Magnetic moments of RbCuVO4 (P31c)

The starting structure is that of RbLiCrO4 (P31c), with Cr replaced by V, and Li replaced by Cu.

Method
VASP relaxed the atoms and the lattice in PBE+U, with PBE PAW potentials (O, V_pv, Cu, Rb_sv), a 520 eV cutoff, Gaussian smearing of 0.05 eV, U = 3.25 eV on V d and 5×5×3 k-points along the computed cell's own vectors. r2SCAN was run once at that geometry, with no U, from the same starting spins. The spins are collinear and spin–orbit coupling is left out, so no moment has an orbital part. An atom's moment is the part within a sphere round it, so the atoms' moments needn't add up to the cell's. In a test, a search of spin orders like the one below ended with antiparallel spins for three in four known antiferromagnets, and with parallel ones for seven in eight ferromagnets.

Computing times, on virtual CPUs of a shared server
Method | k-points | Work | Runs | Total CPU time
PBE+U (VASP) | 5×5×3 | 1 cell of 14 atoms, relaxed | 9 | 6.2 h
r2SCAN (VASP) | 5×5×3 | 1 cell of 14 atoms, fixed geometry | 1 | 42 min
A total includes any relaxation, mostly from another method's geometry, and further runs for band edges, spin states, other properties or references, whose cells and meshes can differ.

In a metal, r2SCAN tends to overstate moments. The PBE+U formation energy is against the pure elements, each relaxed by the same method but with no U on V. It includes the fitted corrections of Wang et al. (2021) that the Materials Project uses: −0.687 eV for each O and −1.700 eV for each V. In a test on known compounds, such values lay typically 0.05 eV per atom from measured enthalpies, and over 0.18 in one case of ten. It doesn't show whether the crystal is stable against other compounds.

Structure
The crystal is trigonal (P31c). Its 14-atom cell in JSON:
{"lattice_angstrom": [[5.5338, 0.0, 0.0], [-2.7669, 4.7924, 0.0], [0.0, 0.0, 9.5833]], "species": ["O", "O", "O", "O", "O", "O", "O", "O", "V", "V", "Cu", "Cu", "Rb", "Rb"], "fractional": [[0.6207, 0.978, 0.7343], [0.022, 0.6427, 0.7343], [0.3573, 0.3793, 0.7343], [0.978, 0.6207, 0.2343], [0.6667, 0.3333, 0.4736], [0.3333, 0.6667, 0.9736], [0.3793, 0.3573, 0.2343], [0.6427, 0.022, 0.2343], [0.3333, 0.6667, 0.7919], [0.6667, 0.3333, 0.2919], [0.6667, 0.3333, 0.6771], [0.3333, 0.6667, 0.1771], [0.0, 0.0, 0.4959], [0.0, 0.0, 0.9959]]}

Spin moments in μB, in the same order of atoms:
PBE+U: 0.11 0.11 0.11 0.11 0.07 0.07 0.11 0.11 −0.06 −0.06 0.58 0.58 0.00 0.00
r2SCAN: 0.11 0.11 0.11 0.11 0.08 0.08 0.11 0.11 −0.07 −0.07 0.64 0.64 0.00 0.00

Results
Net spin moment of the 14-atom cell: PBE+U gives 2.00 μB, r2SCAN gives 2.00 μB
Formation energy: PBE+U gives −1.923 eV/atom
Volume: PBE+U gives 18.15 Å³ per atom

In PBE+U the state given has parallel spins, and no gap or one of under 0.1 eV. Its spins started with sizes of 3 μB on V and 1 μB on Cu. The crystal was first relaxed from a start with parallel spins, and two other patterns of signs were then tried at that geometry. The first state is the one given. The nearest other had antiparallel spins that cancel, and lay 10 meV per atom of Cu above it. An order that wasn't tried may lie lower. The relaxation kept the symmetry of the atoms and their starting spins. Any distortions of under 0.02 Å were then averaged out.